Relaxed structures: C8H6N2O2Se4

Biaxial strain was applied to C8H6N2O2Se4 in the (100) plane. Positive strain is tensile. The atoms and the rest of the lattice relaxed, so that the only stress is the imposed one.

C8H6N2O2Se4 (P-1), relaxed in r2SCAN+D3(BJ) (doubtful):
{"group": "P-1", "cell": {"a": 4.675, "b": 6.009, "c": 10.643, "alpha": 76.96, "beta": 86.22, "gamma": 82.12}, "sites": [["C", "2i", 0.0491, 0.4476, 0.7481], ["C", "2i", 0.2215, 0.0428, 0.8455], ["C", "2i", 0.4134, 0.4805, 0.5536], ["C", "2i", 0.4364, 0.2567, 0.6438], ["H", "2i", 0.0149, 0.9777, 0.8464], ["H", "2i", 0.2478, 0.0829, 0.9385], ["H", "2i", 0.3972, 0.9168, 0.8244], ["N", "2i", 0.2289, 0.251, 0.7445], ["O", "2i", 0.3837, 0.9059, 0.3676], ["Se", "2i", 0.1246, 0.6912, 0.6065], ["Se", "2i", 0.2206, 0.5171, 0.1283]]}

C8H6N2O2Se4 (P-1), relaxed in rVV10:
{"group": "P-1", "cell": {"a": 4.541, "b": 6.058, "c": 10.844, "alpha": 76.56, "beta": 86.57, "gamma": 82.16}, "sites": [["C", "2i", 0.0499, 0.453, 0.7506], ["C", "2i", 0.2226, 0.0447, 0.8457], ["C", "2i", 0.4136, 0.4809, 0.5539], ["C", "2i", 0.4372, 0.2584, 0.6436], ["H", "2i", 0.0071, 0.9809, 0.8472], ["H", "2i", 0.2544, 0.0823, 0.9378], ["H", "2i", 0.4019, 0.9175, 0.8244], ["N", "2i", 0.2297, 0.2543, 0.7457], ["O", "2i", 0.3804, 0.9074, 0.3687], ["Se", "2i", 0.124, 0.698, 0.6077], ["Se", "2i", 0.2151, 0.5073, 0.1217]]}

C8H6N2O2Se4 (P-1), -0.8% biaxial strain in the (100) plane, relaxed in r2SCAN+D3(BJ) (doubtful):
{"group": "P-1", "cell": {"a": 4.738, "b": 5.946, "c": 10.556, "alpha": 76.88, "beta": 86.29, "gamma": 81.94}, "sites": [["C", "2i", 0.0488, 0.4467, 0.7474], ["C", "2i", 0.2217, 0.0384, 0.8474], ["C", "2i", 0.4133, 0.4803, 0.5536], ["C", "2i", 0.436, 0.2542, 0.6448], ["H", "2i", 0.0186, 0.9719, 0.8477], ["H", "2i", 0.2455, 0.0794, 0.9412], ["H", "2i", 0.3966, 0.9112, 0.8271], ["N", "2i", 0.2289, 0.2484, 0.7453], ["O", "2i", 0.3847, 0.9101, 0.3656], ["Se", "2i", 0.1243, 0.6929, 0.6048], ["Se", "2i", 0.222, 0.5186, 0.1298]]}

C8H6N2O2Se4 (P-1), -0.8% biaxial strain in the (100) plane, relaxed in rVV10:
{"group": "P-1", "cell": {"a": 4.595, "b": 6.003, "c": 10.777, "alpha": 76.49, "beta": 86.71, "gamma": 82.09}, "sites": [["C", "2i", 0.0505, 0.4518, 0.7501], ["C", "2i", 0.2238, 0.0402, 0.8471], ["C", "2i", 0.4138, 0.4806, 0.5539], ["C", "2i", 0.4376, 0.2562, 0.6444], ["H", "2i", 0.0112, 0.9757, 0.8482], ["H", "2i", 0.2545, 0.0784, 0.9397], ["H", "2i", 0.4017, 0.912, 0.8261], ["N", "2i", 0.2305, 0.2516, 0.7462], ["O", "2i", 0.3804, 0.9108, 0.367], ["Se", "2i", 0.1238, 0.6991, 0.6063], ["Se", "2i", 0.2147, 0.5092, 0.1227]]}

C8H6N2O2Se4 (P-1), +0.8% biaxial strain in the (100) plane, relaxed in r2SCAN+D3(BJ) (doubtful):
{"group": "P-1", "cell": {"a": 4.648, "b": 6.043, "c": 10.725, "alpha": 76.87, "beta": 85.93, "gamma": 81.99}, "sites": [["C", "2i", 0.0478, 0.4487, 0.7477], ["C", "2i", 0.2196, 0.0453, 0.8439], ["C", "2i", 0.413, 0.4807, 0.5535], ["C", "2i", 0.4358, 0.2581, 0.6431], ["H", "2i", 0.011, 0.9816, 0.8454], ["H", "2i", 0.2475, 0.0843, 0.9362], ["H", "2i", 0.3953, 0.9193, 0.8223], ["N", "2i", 0.2276, 0.2526, 0.7437], ["O", "2i", 0.3836, 0.9041, 0.3687], ["Se", "2i", 0.1237, 0.691, 0.6068], ["Se", "2i", 0.2224, 0.5154, 0.1287]]}

C8H6N2O2Se4 (P-1), +0.8% biaxial strain in the (100) plane, relaxed in rVV10:
{"group": "P-1", "cell": {"a": 4.482, "b": 6.101, "c": 10.949, "alpha": 76.48, "beta": 86.32, "gamma": 82.13}, "sites": [["C", "2i", 0.0503, 0.4546, 0.751], ["C", "2i", 0.2225, 0.0479, 0.844], ["C", "2i", 0.4137, 0.4812, 0.5539], ["C", "2i", 0.4375, 0.2601, 0.6427], ["H", "2i", 0.0032, 0.9855, 0.8466], ["H", "2i", 0.2573, 0.0844, 0.9352], ["H", "2i", 0.4023, 0.9211, 0.822], ["N", "2i", 0.2298, 0.2564, 0.745], ["O", "2i", 0.3797, 0.9051, 0.3705], ["Se", "2i", 0.1244, 0.6978, 0.6089], ["Se", "2i", 0.2141, 0.5049, 0.1209]]}

C8H6N2O2Se4 (P-1), +1.6% biaxial strain in the (100) plane, relaxed in r2SCAN+D3(BJ) (doubtful):
{"group": "P-1", "cell": {"a": 4.596, "b": 6.091, "c": 10.81, "alpha": 76.86, "beta": 85.86, "gamma": 82.02}, "sites": [["C", "2i", 0.0475, 0.4514, 0.7477], ["C", "2i", 0.2178, 0.0504, 0.8423], ["C", "2i", 0.413, 0.4813, 0.5535], ["C", "2i", 0.4356, 0.2606, 0.6424], ["H", "2i", 0.0053, 0.989, 0.8447], ["H", "2i", 0.2492, 0.0883, 0.9338], ["H", "2i", 0.3929, 0.9242, 0.8201], ["N", "2i", 0.2268, 0.2561, 0.743], ["O", "2i", 0.3835, 0.9009, 0.3697], ["Se", "2i", 0.1242, 0.6912, 0.6075], ["Se", "2i", 0.2227, 0.5112, 0.1286]]}

C8H6N2O2Se4 (P-1), +1.6% biaxial strain in the (100) plane, relaxed in rVV10:
{"group": "P-1", "cell": {"a": 4.419, "b": 6.15, "c": 11.035, "alpha": 76.48, "beta": 86.18, "gamma": 82.04}, "sites": [["C", "2i", 0.0489, 0.4595, 0.7508], ["C", "2i", 0.218, 0.0549, 0.8428], ["C", "2i", 0.4132, 0.4822, 0.5539], ["C", "2i", 0.4355, 0.263, 0.642], ["H", "2i", 0.0063, 0.0044, 0.1536], ["H", "2i", 0.2573, 0.0906, 0.9329], ["H", "2i", 0.3972, 0.9273, 0.8202], ["N", "2i", 0.227, 0.2614, 0.7444], ["O", "2i", 0.382, 0.9024, 0.3715], ["Se", "2i", 0.1253, 0.6997, 0.6094], ["Se", "2i", 0.2152, 0.4971, 0.121]]}

C8H6N2O2Se4 (P-1), +1.6% biaxial strain in the (100) plane, other dimensions held, relaxed in r2SCAN+D3(BJ) (doubtful):
{"group": "P-1", "cell": {"a": 4.687, "b": 6.091, "c": 10.818, "alpha": 76.85, "beta": 86.08, "gamma": 82.0}, "sites": [["C", "2i", 0.0526, 0.4496, 0.746], ["C", "2i", 0.2226, 0.0489, 0.8412], ["C", "2i", 0.414, 0.481, 0.5531], ["C", "2i", 0.437, 0.2601, 0.6422], ["H", "2i", 0.0158, 0.9861, 0.8421], ["H", "2i", 0.2495, 0.0872, 0.9329], ["H", "2i", 0.397, 0.924, 0.8199], ["N", "2i", 0.231, 0.255, 0.742], ["O", "2i", 0.3843, 0.9009, 0.3693], ["Se", "2i", 0.127, 0.6897, 0.6058], ["Se", "2i", 0.215, 0.5141, 0.1316]]}

C8H6N2O2Se4 (P-1), +1.6% biaxial strain in the (100) plane, other dimensions held, relaxed in rVV10:
{"group": "P-1", "cell": {"a": 4.534, "b": 6.15, "c": 11.044, "alpha": 76.47, "beta": 86.44, "gamma": 82.07}, "sites": [["C", "2i", 0.0547, 0.4541, 0.7488], ["C", "2i", 0.2244, 0.0499, 0.8406], ["C", "2i", 0.4145, 0.4812, 0.5534], ["C", "2i", 0.438, 0.2613, 0.6414], ["H", "2i", 0.0081, 0.988, 0.8418], ["H", "2i", 0.256, 0.0856, 0.9313], ["H", "2i", 0.4036, 0.9244, 0.8193], ["N", "2i", 0.2325, 0.2576, 0.7428], ["O", "2i", 0.3813, 0.9027, 0.3715], ["Se", "2i", 0.1273, 0.6957, 0.6079], ["Se", "2i", 0.2075, 0.5053, 0.1246]]}
